Computed properties of In2Al3P4Sb (R3m)

The starting structure is that of AlP (F-43m), with 1/5 of the P replaced by Sb and 2/5 of the Al replaced by In in one ordered arrangement.

How was it computed?
VASP relaxed the cell in HSE06, with PBE PAW potentials (Al, P, In_d, Sb_GW), a 450 eV cutoff, Gaussian smearing of 0.02 eV, 25% exact exchange screened at 0.2 1/Å, Pulay mixing, and energies, forces and stresses corrected to twice the k-points along each axis by r2SCAN's change. A copy was also relaxed with r2SCAN (VASP).

Computing times, on virtual CPUs of a shared Intel Xeon server
Method | k-points | One run
HSE06 (VASP) | 4×4×4 | 8.8 min on 16 CPUs
r2SCAN (VASP) | 7×7×7 | 3.8 min on 2 CPUs
LAK (VASP) | 7×7×7 | 17 min on 1 CPU
TASK (VASP) | 7×7×7 | 33 min on 1 CPU
sX-LDA (VASP) | 4×4×4 | 15 min on 16 CPUs
One run is the wall time to compute the 10-atom cell from scratch, at fixed geometry with those k-points, plus any analysis of its bands, orbitals and charges, which differs between methods. Semilocal runs correct the energies, forces and stresses of HSE06 (VASP) and sX-LDA (VASP) for a coarse k-mesh, and a single run's time leaves them out.

Spin-orbit coupling is left out of the properties listed below, though the crystal holds Sb. The formation energy's elemental references include orthorhombic P. The HSE06 k-mesh is coarse, which can put its gap about 0.05 eV off.

Where are the atoms?
{"space_group": "R3m (No. 160, hexagonal axes)", "abc_angstrom": [4.083, 4.083, 50.195], "angles": [90, 90, 120], "sites": [["Al", "3a", 0, 0, 0.0019], ["Al", "3a", 0, 0, 0.2004], ["Al", "3a", 0, 0, 0.5948], ["P", "3a", 0, 0, 0.349], ["P", "3a", 0, 0, 0.7515], ["P", "3a", 0, 0, 0.1534], ["P", "3a", 0, 0, 0.5476], ["In", "3a", 0, 0, 0.4001], ["In", "3a", 0, 0, 0.8022], ["Sb", "3a", 0, 0, 0.949]]}

What does the calculation predict?
Band gap (eV): HSE06 gives 1.27, r2SCAN gives 0.92
Formation energy (eV/atom): HSE06 gives −0.424, r2SCAN gives −0.443
Volume per atom (Å³): HSE06 gives 24.16, r2SCAN gives 24.23

In HSE06 the gap is direct; the valence edge is mainly Sb p; the conduction edge is mainly P s and Al s. PBEsol in the program VASP disagrees on the band gap, giving 0.48 eV. Local-orbital LDA in the program SIESTA disagrees on the band gap, giving 0.52 eV.

What is known of its stability?
At 0 K, PBEsol in the program VASP finds no imaginary vibration at the zone centre.